Monoclinic CsV3O8 from first principles

The starting structure is Materials Project mp-651814.

Method
VASP relaxed the atoms and the lattice in PBE+U, with PBE PAW potentials (O, V_pv, Cs_sv), a 520 eV cutoff, Gaussian smearing of 0.05 eV, U = 3.25 eV on V d and 5×3×3 k-points along the computed cell's own vectors. r2SCAN was run once at that geometry, with no U, from the same starting spins. The spins are collinear and spin–orbit coupling is left out, so no moment has an orbital part. An atom's moment is the part within a sphere round it, so the atoms' moments needn't add up to the cell's.

Computing times, on virtual CPUs of a shared server
Method | k-points | Work | Runs | Total CPU time
PBE+U (VASP) | 5×3×3 | 1 cell of 24 atoms, relaxed | 4 | 2.7 h
r2SCAN (VASP) | 5×3×3 | 1 cell of 24 atoms, fixed geometry | 1 | 77 min
A total includes any relaxation, mostly from another method's geometry, and further runs for band edges, spin states, other properties or references, whose cells and meshes can differ.

The PBE+U formation energy is against the pure elements, each relaxed by the same method but with no U on V. It includes the fitted corrections of Wang et al. (2021) that the Materials Project uses: −0.687 eV for each O and −1.700 eV for each V. In a test on known compounds, such values lay typically 0.05 eV per atom from measured enthalpies, and over 0.18 in one case of ten. It doesn't show whether the crystal is stable against other compounds.

Results
Property | Method and value
Net spin moment of the 24-atom cell | PBE+U gives 0.00 μB, r2SCAN gives 0.03 μB
Formation energy | PBE+U gives −2.382 eV/atom
Volume | PBE+U gives 15.85 Å³ per atom

In PBE+U the state given has no atom with a moment of 0.1 μB or more, and a gap at the computed k-points. Its spins started with sizes of 3 μB on V. The crystal was first relaxed from a start with parallel spins, and two other patterns of signs were then tried at that geometry. Both ended with much the same moments as the first. An order that wasn't tried may lie lower. The relaxation kept the symmetry of the atoms and their starting spins. Any distortions of under 0.02 Å were then averaged out.

Structure
The crystal is monoclinic (P21/m). Its 24-atom cell in JSON:
{"lattice_angstrom": [[5.147, 0.0, -0.0498], [0.0, 8.763, 0.0], [-1.0806, 0.0, 8.4444]], "species": ["O", "O", "O", "O", "O", "O", "O", "O", "O", "O", "O", "O", "O", "O", "O", "O", "V", "V", "V", "V", "V", "V", "Cs", "Cs"], "fractional": [[0.1147, 0.6041, 0.7024], [0.8853, 0.1041, 0.2976], [0.8853, 0.3959, 0.2976], [0.1147, 0.8959, 0.7024], [0.4353, 0.5521, 0.1858], [0.5647, 0.0521, 0.8142], [0.5647, 0.4479, 0.8142], [0.4353, 0.9479, 0.1858], [0.0878, 0.75, 0.4158], [0.9122, 0.25, 0.5842], [0.5793, 0.75, 0.7324], [0.4207, 0.25, 0.2676], [0.6727, 0.9102, 0.5025], [0.3273, 0.4102, 0.4975], [0.3273, 0.0898, 0.4975], [0.6727, 0.5898, 0.5025], [0.4392, 0.5577, 0.6679], [0.5608, 0.0577, 0.3321], [0.5608, 0.4423, 0.3321], [0.4392, 0.9423, 0.6679], [0.0815, 0.25, 0.4365], [0.9185, 0.75, 0.5635], [0.0709, 0.25, 0.9447], [0.9291, 0.75, 0.0553]]}

Spin moments in μB, in the same order of atoms:
PBE+U: 0.00 0.00 0.00 0.00 0.00 0.00 0.00 0.00 0.00 0.00 0.00 0.00 0.00 0.00 0.00 0.00 0.00 0.00 0.00 0.00 0.00 0.00 0.00 0.00
r2SCAN: 0.00 0.00 0.00 0.00 0.00 0.00 0.00 0.00 0.00 0.00 0.00 0.00 0.00 0.00 0.00 0.00 0.00 0.00 0.00 0.00 0.00 0.00 0.00 0.00